Relaxed structures: In2Al2N3Sb

One point defect at a time was put into In2Al2N3Sb: In-on-Al antisite (site 4 of 4); In vacancy (site 2 of 4). The perfect cell has 32 atoms. Its lattice was held, and the atoms relaxed.

In2Al2N3Sb (Pm), relaxed in r2SCAN:
{"group": "Pm", "cell": {"a": 6.357, "b": 3.529, "c": 11.859, "beta": 90.01}, "sites": [["Al", "1a", 0.2419, 0, 0.2163], ["Al", "1b", 0.378, 0.5, 0.5405], ["Al", "1b", 0.5898, 0.5, 0.2915], ["Al", "1b", 0.664, 0.5, 0.7511], ["In", "1a", 0.1769, 0, 0.7454], ["In", "1a", 0.7795, 0, 0.5203], ["In", "1a", 0.8317, 0, 0.9608], ["In", "1b", 0.3506, 0.5, 0.9873], ["N", "1a", 0.1756, 0, 0.9303], ["N", "1a", 0.8015, 0, 0.7066], ["N", "1b", 0.3538, 0.5, 0.1872], ["N", "1b", 0.3768, 0.5, 0.6958], ["N", "1b", 0.6178, 0.5, 0.4518], ["N", "1b", 0.6613, 0.5, 0.9077], ["Sb", "1a", 0.1667, 0, 0.4353], ["Sb", "1a", 0.8341, 0, 0.1919]]}

In2Al2N3Sb (Pm), relaxed in PBEsol:
{"group": "Pm", "cell": {"a": 6.341, "b": 3.487, "c": 11.916, "beta": 90.03}, "sites": [["Al", "1a", 0.2511, 0, 0.2112], ["Al", "1b", 0.3762, 0.5, 0.5423], ["Al", "1b", 0.5861, 0.5, 0.2957], ["Al", "1b", 0.663, 0.5, 0.7512], ["In", "1a", 0.1713, 0, 0.7462], ["In", "1a", 0.7817, 0, 0.5223], ["In", "1a", 0.83, 0, 0.9626], ["In", "1b", 0.3489, 0.5, 0.9859], ["N", "1a", 0.1714, 0, 0.9298], ["N", "1a", 0.8013, 0, 0.7067], ["N", "1b", 0.3631, 0.5, 0.1842], ["N", "1b", 0.373, 0.5, 0.6969], ["N", "1b", 0.6175, 0.5, 0.4543], ["N", "1b", 0.6593, 0.5, 0.9078], ["Sb", "1a", 0.1652, 0, 0.4298], ["Sb", "1a", 0.8408, 0, 0.193]]}

A neutral In-on-Al antisite (site 4 of 4) in In2Al2N3Sb (Pm), 32-atom cell, relaxed in r2SCAN:
32
Lattice="0 -7.0574 0 -6.3565 3.5287 0.0005 0.0012 -3.5287 -11.8588" pbc="T T T"
N -4.116 -5.293 -9.654
N -4.129 -1.764 -9.656
Sb -1.064 -7.044 -9.528
Sb -1.064 -3.542 -9.528
Al -4.823 -7.055 -9.31
Al -4.823 -3.532 -9.31
Al -2.642 -5.293 -8.375
Al -2.637 -1.764 -8.42
Sb -5.27 -3.496 -6.729
Sb -5.27 -0.033 -6.729
N -2.431 -5.293 -6.469
N -2.439 -1.764 -6.525
In -1.377 -7.084 -5.747
In -1.377 -3.502 -5.747
Al -4.001 -5.293 -5.485
Al -3.935 -1.764 -5.428
N -4.166 -5.293 -3.664
N -1.137 -7.22 -3.559
N -1.137 -3.366 -3.559
N -3.946 -1.764 -3.589
In -2.092 -5.293 -3.003
In -5.267 -3.525 -3.014
Al -2.093 -1.764 -2.957
In -5.267 -0.004 -3.014
N -2.146 -1.764 -1.092
N -2.14 -5.293 -0.903
N -5.249 -3.527 -0.815
N -5.249 -0.001 -0.815
In -1.061 -3.502 -0.385
In -1.061 -0.026 -0.385
In -4.128 -1.764 -0.167
In -4.151 1.764 -0.12

A neutral In-on-Al antisite (site 4 of 4) in In2Al2N3Sb (Pm), 32-atom cell, relaxed in PBEsol:
32
Lattice="0 -6.9734 0 -6.3415 3.4867 0.0016 0.0032 -3.4867 -11.9162" pbc="T T T"
N -4.053 -5.23 -9.739
N -4.066 -1.743 -9.735
Sb -1.023 -6.955 -9.563
Sb -1.023 -3.505 -9.563
Al -4.761 -6.97 -9.415
Al -4.761 -3.49 -9.415
Al -2.67 -5.23 -8.368
Al -2.654 -1.743 -8.415
Sb -5.264 -3.449 -6.821
Sb -5.264 -0.038 -6.821
N -2.426 -5.23 -6.475
N -2.432 -1.743 -6.533
In -1.36 -6.997 -5.753
In -1.36 -3.463 -5.753
Al -4 -5.23 -5.492
Al -3.93 -1.743 -5.432
N -4.177 -5.23 -3.67
N -1.137 -7.128 -3.576
N -1.137 -3.332 -3.576
N -3.952 -1.743 -3.592
In -2.104 -5.23 -3.007
In -5.28 -3.476 -3.016
Al -2.095 -1.743 -2.966
In -5.28 -0.011 -3.016
N -2.148 -1.743 -1.094
N -2.147 -5.23 -0.906
N -5.257 -3.483 -0.822
N -5.257 -0.003 -0.822
In -1.064 -3.461 -0.369
In -1.064 -0.025 -0.369
In -4.122 -1.743 -0.177
In -4.152 1.743 -0.136

A neutral In vacancy (site 2 of 4) in In2Al2N3Sb (Pm), 32-atom cell, relaxed in r2SCAN (doubtful: a reported test of magnetic order or of stability may not show what is said of it):
31
Lattice="0 -7.0574 0 -6.3565 3.5287 0.0005 0.0012 -3.5287 -11.8588" pbc="T T T"
Al -4.968 -3.529 -9.943
Sb -1.275 -7.057 -9.663
N -4.195 -5.32 -9.644
Sb -1.189 -3.529 -9.583
N -4.195 -1.737 -9.644
Al -4.928 -7.057 -9.341
Al -2.808 -5.283 -8.313
Al -2.808 -1.774 -8.313
Sb -5.35 -3.529 -6.907
Sb -5.412 0 -6.699
N -2.508 -5.286 -6.443
N -2.508 -1.771 -6.443
In -1.405 -7.057 -5.673
In -1.479 -3.529 -5.494
Al -4.008 -5.321 -5.342
Al -4.008 -1.737 -5.342
N -3.903 -5.2 -3.582
N -3.903 -1.857 -3.582
N -1.223 -7.057 -3.489
N -1.37 -3.529 -3.333
Al -2.154 -5.287 -2.967
In -5.156 -3.529 -3.042
Al -2.154 -1.77 -2.967
N -1.961 -5.285 -1.092
N -1.961 -1.773 -1.092
In -0.664 -3.529 -1.043
N -5.123 -3.529 -0.807
In -0.932 0 -0.495
In -3.908 -1.835 -0.19
In -3.908 1.835 -0.19
N -5.055 0 -0.017

A neutral In vacancy (site 2 of 4) in In2Al2N3Sb (Pm), 32-atom cell, relaxed in PBEsol (doubtful: a reported test of magnetic order or of stability may not show what is said of it):
31
Lattice="0 -6.9734 0 -6.3415 3.4867 0.0016 0.0032 -3.4867 -11.9162" pbc="T T T"
Al -4.97 -3.487 -10.015
Sb -1.297 -6.973 -9.709
N -4.181 -5.246 -9.713
N -4.181 -1.727 -9.713
Sb -1.199 -3.487 -9.604
Al -4.919 -6.973 -9.437
Al -2.84 -5.22 -8.318
Al -2.84 -1.753 -8.318
Sb -5.32 -3.487 -6.986
Sb -5.387 0 -6.779
N -2.492 -5.22 -6.449
N -2.492 -1.753 -6.449
In -1.378 -6.973 -5.703
In -1.45 -3.487 -5.513
Al -4.002 -5.258 -5.349
Al -4.002 -1.715 -5.349
N -3.913 -5.155 -3.579
N -3.913 -1.818 -3.579
N -1.204 -6.973 -3.52
N -1.356 -3.487 -3.353
Al -2.147 -5.237 -2.986
In -5.162 -3.487 -3.039
Al -2.147 -1.736 -2.986
N -1.945 -5.227 -1.102
In -0.639 -3.487 -1.079
N -1.945 -1.747 -1.102
N -5.11 -3.487 -0.801
In -0.918 0 -0.448
In -3.878 -1.814 -0.188
In -3.878 1.814 -0.188
N -5.053 0 -0.031
